Computed properties of CaCdZnSe3 (Imm2)

CaCdZnSe3 was built from MgCdZnSe3 (Imm2; itself made from ZnSe by substitution) by replacing Mg by Ca.

VASP relaxed the cell in PBEsol, with PBE PAW potentials (Ca_sv, Zn, Se, Cd), a 450 eV cutoff, Gaussian smearing of 0.02 eV. That geometry also served for the hybrid HSE06 (VASP) and HLE17 (VASP). A copy was also relaxed with the machine-learned potential PET-OMAD-S.

Computing times, on virtual CPUs of a shared Intel Xeon server
Method | k-points | One run
PBEsol (VASP) | 6×6×6 | 99 s on 1 CPU
HLE17 (VASP) | 6×6×6 | 14 min on 1 CPU
M06-SX (VASP) | 4×4×4 | 3 min on 16 CPUs
HSE06 (VASP) | 4×4×4 | 3.6 min on 16 CPUs
PET-OMAD-S | n/a | under 1 s on 1 CPU
One run is the wall time to compute the 6-atom cell from scratch, at fixed geometry with those k-points, plus any analysis of its bands, orbitals and charges, which differs between methods.

HLE17 is the meta-GGA TPSS with its exchange raised by a quarter and its correlation halved, for band gaps.

Property | Method and value
Band gap (eV) | PBEsol gives 1.21, HSE06 gives 2.31, HLE17 gives 2.32
Formation energy (eV/atom) | PBEsol gives −0.935, PET-OMAD-S gives −0.945
Volume per atom (Å³) | PBEsol gives 28.01, PET-OMAD-S gives 27.93
Mean static permittivity | PBEsol gives 9.4
Harmonic-mean electron mass (m_e) | PBEsol gives 0.148, HLE17 gives 0.248
Harmonic-mean hole mass (m_e) | PBEsol gives 0.98, HLE17 gives 1.23
Mean electronic permittivity | PBEsol gives 6.17

In PBEsol the gap is indirect; the valence edge is mainly Se p; the conduction edge is mainly Se s, Zn s and Cd s.

At 0 K, PBEsol finds it unstable against strain.

The crystal is orthorhombic (Imm2). Its primitive cell in extended XYZ format, in Å:
6
Lattice="0 -4.2339 0 -4.2547 0 0 2.1274 -2.1169 -9.3279" pbc="T T T"
Ca -2.127 -2.117 -3.186
Zn 0 -4.234 -6.306
Se 0 -2.117 -1.393
Se -2.127 -4.234 -5.012
Se 0 -2.117 -7.601
Cd -2.127 -2.117 -9.149

Ca has 4 Se at 2.78 to 2.80 Å; Zn has 4 Se at 2.48 to 2.49 Å; Cd has 4 Se at 2.63 to 2.64 Å.